Relaxed structures: Co3NiO8

Sheets with different numbers of (0001) layers were taken from layered Co3NiO8, stacked as in the bulk. Each sheet stands free in vacuum, and its atoms and in-plane lattice relaxed.

A sheet of Co3NiO8 (R-3m), 1 layer, spin-polarized, relaxed in rVV10:
12
Lattice="5.6749 0 0 -2.8374 4.9146 0 0 0 14.8835" pbc="T T F"
O 1.425 0.823 6.497
O 4.25 0.823 6.497
O 0 3.276 6.512
O 2.837 3.269 6.497
Ni 0 0 7.442
Co 2.837 0 7.442
Co -1.419 2.457 7.442
Co 1.419 2.457 7.442
O 0 1.645 8.387
O 2.837 1.638 8.371
O -1.413 4.092 8.387
O 1.413 4.092 8.387

A sheet of Co3NiO8 (R-3m), 2 layers, spin-polarized, relaxed in r2SCAN+rVV10:
24
Lattice="5.5531 0 0 -2.7765 4.8091 0 0 0 19.2225" pbc="T T F"
O 1.393 0.804 6.489
O 4.16 0.804 6.489
O 0 3.206 6.517
O 2.777 3.201 6.489
Ni 0 0 7.426
Co 2.777 0.001 7.428
Co 1.389 2.404 7.428
Co 4.164 2.404 7.428
O 2.777 1.603 8.338
O 0 1.607 8.363
O -1.385 4.006 8.363
O 1.385 4.006 8.363
O 0 0 10.884
O -1.385 2.407 10.86
O 1.385 2.407 10.86
O 0 4.805 10.86
Co 0 1.602 11.794
Ni 2.777 1.603 11.797
Co -1.389 4.008 11.794
Co 1.389 4.008 11.794
O 1.384 0.799 12.734
O 4.169 0.799 12.734
O 0 3.206 12.705
O 2.777 3.211 12.734

A sheet of Co3NiO8 (R-3m), 2 layers, spin-polarized, relaxed in rVV10:
24
Lattice="5.6781 0 0 -2.8391 4.9174 0 0 0 19.2225" pbc="T T F"
O 1.426 0.823 6.481
O 4.252 0.823 6.481
O 0 3.278 6.498
O 2.839 3.271 6.481
Ni 0 0 7.425
Co 2.839 0.001 7.427
Co 1.42 2.458 7.427
Co 4.258 2.458 7.427
O 0 1.646 8.369
O 2.839 1.639 8.354
O -1.414 4.094 8.369
O 1.414 4.094 8.369
O 0 0 10.868
O -1.414 2.462 10.854
O 1.414 2.462 10.854
O 0 4.911 10.854
Co 0 1.639 11.796
Ni 2.839 1.639 11.797
Co -1.42 4.098 11.796
Co 1.42 4.098 11.796
O 1.413 0.816 12.742
O 4.265 0.816 12.742
O 0 3.278 12.725
O 2.839 3.286 12.742
